Computed properties of Hf3ON (R3m)

This crystal was modelled from Hf3CN (R3m; itself made from Hf3N2 by substitution) by replacing C by O.

Method
We optimised the atoms and lattice with plane-wave r2SCAN in our DFT code, keeping the symmetry. For comparison we relaxed it with PBEsol (our DFT code).

Computing times, on virtual CPUs of a shared AMD EPYC server
Method | k-points | One run
r2SCAN (our DFT code) | 12×12×12 | 2.4 min on 1 CPU
PBEsol (our DFT code) | 12×12×12 | 76 s on 1 CPU
r2SCAN+D3(BJ)-ATM (our DFT code) | 12×12×12 | 90 s on 1 CPU
OFR2 (VASP) | 12×12×12 | not given
HSE06 (our DFT code) | 10×10×10 | 74 s on 8 CPUs
HISS (our DFT code) | 10×10×10 | 78 s on 8 CPUs
One run is the wall time to compute the 5-atom cell from scratch, at fixed geometry with those k-points, plus any analysis of its bands, orbitals and charges, which differs between methods.

The plasma energy is the unscreened one, from the bands' slopes on the Fermi surface, which was sampled on a fine grid of its own, and not on the k-mesh. It is not the plasmon's energy, which is shifted by transitions between bands. Among metals that have been measured, Drude fits to optical data mostly come within 10% of such values for simple and noble metals. They are up to about 40% lower for transition metals and their compounds, and lower still for strongly correlated ones. The mean over directions is a root mean square, and can be far from the value in any one direction: here the values in the basal plane and along c differ by a factor of up to 1.6. Spin-orbit coupling can matter with Hf: in tests on metals with 5d elements, it lowered the plasma energy by 5% typically and 17% at most. The product ρλ of resistivity and mean free path follows from the Fermi surface alone, which was sampled on a fine grid of its own, and not on the k-mesh. It assumes one mean free path λ for all electrons, and gives neither ρ nor λ by itself. The smaller it is, the less resistivity a thin film's or wire's surfaces add. As a guide to real films it is rough: among metals that have been measured, fits to resistivity against thickness match it for some, and are larger for most, at times tenfold. The mean over directions is a harmonic one, and can be far from the value in any one direction: here the values in the basal plane and along c differ by a factor of up to 2.3. Spin-orbit coupling can matter with Hf: in tests on W and Pt, it raised ρλ by 10 to 25%.

Structure
The crystal is trigonal (R3m). Its primitive cell in extended XYZ format, in Å:
5
Lattice="-3.216 0 0 1.608 -2.7852 0 1.608 0.9284 7.7537" pbc="T T T"
O 1.608 -0.928 6.492
N -1.608 -0.928 1.257
Hf 0 -1.857 2.607
Hf 0 0 5.083
Hf 0 0 0.068

Properties
Method | Formation energy (eV/atom) | Volume per atom (Å³) | Drude plasma energy (mean over directions), in eV | Resistivity times mean free path, ρλ (mean over directions), in 10⁻¹⁶ Ω m²
r2SCAN | −1.807 | 13.89 | 4.88 | 13.3
PBEsol | −1.773 | 13.64 | 4.92 | 12.7

It has no band gap in r2SCAN, and the states at the Fermi level are mainly Hf d. It has none in HSE06 or HISS either.

Stability
At 0 K, PBEsol in the program VASP finds no imaginary vibration at the zone centre.